Relaxed structures: In5P2As2Sb

In In5P2As2Sb, every In atom was replaced by Al or Ga. Each began in the structure of In5P2As2Sb, and the atoms and the lattice relaxed within its symmetry.

In5P2As2Sb (R3m), relaxed in PBE (VASP):
{"group": "R3m", "cell": {"a": 4.371, "c": 53.723}, "sites": [["As", "3a", 0, 0, 0.0008], ["As", "3a", 0, 0, 0.7969], ["In", "3a", 0, 0, 0.0507], ["In", "3a", 0, 0, 0.2547], ["In", "3a", 0, 0, 0.4468], ["In", "3a", 0, 0, 0.6509], ["In", "3a", 0, 0, 0.8464], ["P", "3a", 0, 0, 0.3987], ["P", "3a", 0, 0, 0.6026], ["Sb", "3a", 0, 0, 0.2014]]}

Al5P2As2Sb (R3m), relaxed in PBE (VASP):
{"group": "R3m", "cell": {"a": 4.055, "c": 49.828}, "sites": [["Al", "3a", 0, 0, 0.1539], ["Al", "3a", 0, 0, 0.3491], ["Al", "3a", 0, 0, 0.5534], ["Al", "3a", 0, 0, 0.7448], ["Al", "3a", 0, 0, 0.9493], ["As", "3a", 0, 0, 0.2035], ["As", "3a", 0, 0, 0.9991], ["P", "3a", 0, 0, 0.397], ["P", "3a", 0, 0, 0.6014], ["Sb", "3a", 0, 0, 0.7985]]}

Ga5P2As2Sb (R3m), relaxed in PBE (VASP):
{"group": "R3m", "cell": {"a": 4.062, "c": 49.855}, "sites": [["As", "3a", 0, 0, 0.0008], ["As", "3a", 0, 0, 0.7968], ["Ga", "3a", 0, 0, 0.0508], ["Ga", "3a", 0, 0, 0.255], ["Ga", "3a", 0, 0, 0.4467], ["Ga", "3a", 0, 0, 0.6508], ["Ga", "3a", 0, 0, 0.8463], ["P", "3a", 0, 0, 0.3988], ["P", "3a", 0, 0, 0.6029], ["Sb", "3a", 0, 0, 0.2011]]}

Ga5P2As2Sb (R3m), held on the lattice of In5P2As2Sb, relaxed in PBE (VASP):
{"group": "R3m", "cell": {"a": 4.371, "c": 53.723}, "sites": [["As", "3a", 0, 0, 0.2033], ["As", "3a", 0, 0, 0.9991], ["Ga", "3a", 0, 0, 0.154], ["Ga", "3a", 0, 0, 0.3489], ["Ga", "3a", 0, 0, 0.5535], ["Ga", "3a", 0, 0, 0.7447], ["Ga", "3a", 0, 0, 0.9492], ["P", "3a", 0, 0, 0.3965], ["P", "3a", 0, 0, 0.6007], ["Sb", "3a", 0, 0, 0.8001]]}
